Relaxed structures: Zn5Se2Te3

A uniaxial stress strained Zn5Se2Te3 along [001]. Positive strain is tensile. The atoms and the rest of the lattice relaxed, so that the only stress is the imposed one.

Zn5Se2Te3 (I-4m2), relaxed in LDA (SIESTA):
{"group": "I-4m2", "cell": {"a": 4.175, "c": 29.272}, "sites": [["Se", "4f", 0, 0.5, 0.6516], ["Te", "2c", 0, 0.5, 0.25], ["Te", "4f", 0, 0.5, 0.0532], ["Zn", "2b", 0, 0, 0.5], ["Zn", "4e", 0, 0, 0.1064], ["Zn", "4e", 0, 0, 0.3031]]}

Zn5Se2Te3 (I-4m2), -3% uniaxial strain along [001], relaxed in PBE (VASP):
{"group": "I-4m2", "cell": {"a": 4.302, "c": 29.007}, "sites": [["Se", "4f", 0, 0.5, 0.6516], ["Te", "2c", 0, 0.5, 0.25], ["Te", "4f", 0, 0.5, 0.053], ["Zn", "2b", 0, 0, 0.5], ["Zn", "4e", 0, 0, 0.106], ["Zn", "4e", 0, 0, 0.3028]]}

Zn5Se2Te3 (I-4m2), -3% uniaxial strain along [001], relaxed in LDA (SIESTA):
{"group": "I-4m2", "cell": {"a": 4.224, "c": 28.398}, "sites": [["Se", "4f", 0, 0.5, 0.1517], ["Te", "2d", 0, 0.5, 0.75], ["Te", "4f", 0, 0.5, 0.5534], ["Zn", "2a", 0, 0, 0], ["Zn", "4e", 0, 0, 0.1968], ["Zn", "4e", 0, 0, 0.3933]]}

Zn5Se2Te3 (I-4m2), -1.5% uniaxial strain along [001], relaxed in PBE (VASP):
{"group": "I-4m2", "cell": {"a": 4.279, "c": 29.455}, "sites": [["Se", "4f", 0, 0.5, 0.1515], ["Te", "2d", 0, 0.5, 0.75], ["Te", "4f", 0, 0.5, 0.553], ["Zn", "2a", 0, 0, 0], ["Zn", "4e", 0, 0, 0.1972], ["Zn", "4e", 0, 0, 0.3941]]}

Zn5Se2Te3 (I-4m2), -1.5% uniaxial strain along [001], relaxed in LDA (SIESTA):
{"group": "I-4m2", "cell": {"a": 4.199, "c": 28.838}, "sites": [["Se", "4f", 0, 0.5, 0.6517], ["Te", "2c", 0, 0.5, 0.25], ["Te", "4f", 0, 0.5, 0.0533], ["Zn", "2b", 0, 0, 0.5], ["Zn", "4e", 0, 0, 0.1065], ["Zn", "4e", 0, 0, 0.3031]]}

Zn5Se2Te3 (I-4m2), +1.5% uniaxial strain along [001], relaxed in PBE (VASP):
{"group": "I-4m2", "cell": {"a": 4.234, "c": 30.352}, "sites": [["Se", "4f", 0, 0.5, 0.6514], ["Te", "2c", 0, 0.5, 0.25], ["Te", "4f", 0, 0.5, 0.0528], ["Zn", "2b", 0, 0, 0.5], ["Zn", "4e", 0, 0, 0.1056], ["Zn", "4e", 0, 0, 0.3027]]}

Zn5Se2Te3 (I-4m2), +1.5% uniaxial strain along [001], relaxed in LDA (SIESTA):
{"group": "I-4m2", "cell": {"a": 4.151, "c": 29.716}, "sites": [["Se", "4f", 0, 0.5, 0.6516], ["Te", "2c", 0, 0.5, 0.25], ["Te", "4f", 0, 0.5, 0.0531], ["Zn", "2b", 0, 0, 0.5], ["Zn", "4e", 0, 0, 0.1062], ["Zn", "4e", 0, 0, 0.303]]}

Zn5Se2Te3 (I-4m2), +3% uniaxial strain along [001], relaxed in PBE (VASP):
{"group": "I-4m2", "cell": {"a": 4.213, "c": 30.801}, "sites": [["Se", "4f", 0, 0.5, 0.6514], ["Te", "2c", 0, 0.5, 0.25], ["Te", "4f", 0, 0.5, 0.0528], ["Zn", "2b", 0, 0, 0.5], ["Zn", "4e", 0, 0, 0.1055], ["Zn", "4e", 0, 0, 0.3027]]}

Zn5Se2Te3 (I-4m2), +3% uniaxial strain along [001], relaxed in LDA (SIESTA):
{"group": "I-4m2", "cell": {"a": 4.129, "c": 30.155}, "sites": [["Se", "4f", 0, 0.5, 0.6516], ["Te", "2c", 0, 0.5, 0.25], ["Te", "4f", 0, 0.5, 0.053], ["Zn", "2b", 0, 0, 0.5], ["Zn", "4e", 0, 0, 0.1061], ["Zn", "4e", 0, 0, 0.303]]}

Zn5Se2Te3 (I-4m2), +3% uniaxial strain along [001], other dimensions held, relaxed in PBE (VASP):
{"group": "I-4m2", "cell": {"a": 4.256, "c": 30.801}, "sites": [["Se", "4f", 0, 0.5, 0.1514], ["Te", "2d", 0, 0.5, 0.75], ["Te", "4f", 0, 0.5, 0.5528], ["Zn", "2a", 0, 0, 0], ["Zn", "4e", 0, 0, 0.1973], ["Zn", "4e", 0, 0, 0.3945]]}

Zn5Se2Te3 (I-4m2), +3% uniaxial strain along [001], other dimensions held, relaxed in LDA (SIESTA):
{"group": "I-4m2", "cell": {"a": 4.175, "c": 30.155}, "sites": [["Se", "4f", 0, 0.5, 0.6515], ["Te", "2c", 0, 0.5, 0.25], ["Te", "4f", 0, 0.5, 0.053], ["Zn", "2b", 0, 0, 0.5], ["Zn", "4e", 0, 0, 0.1061], ["Zn", "4e", 0, 0, 0.303]]}
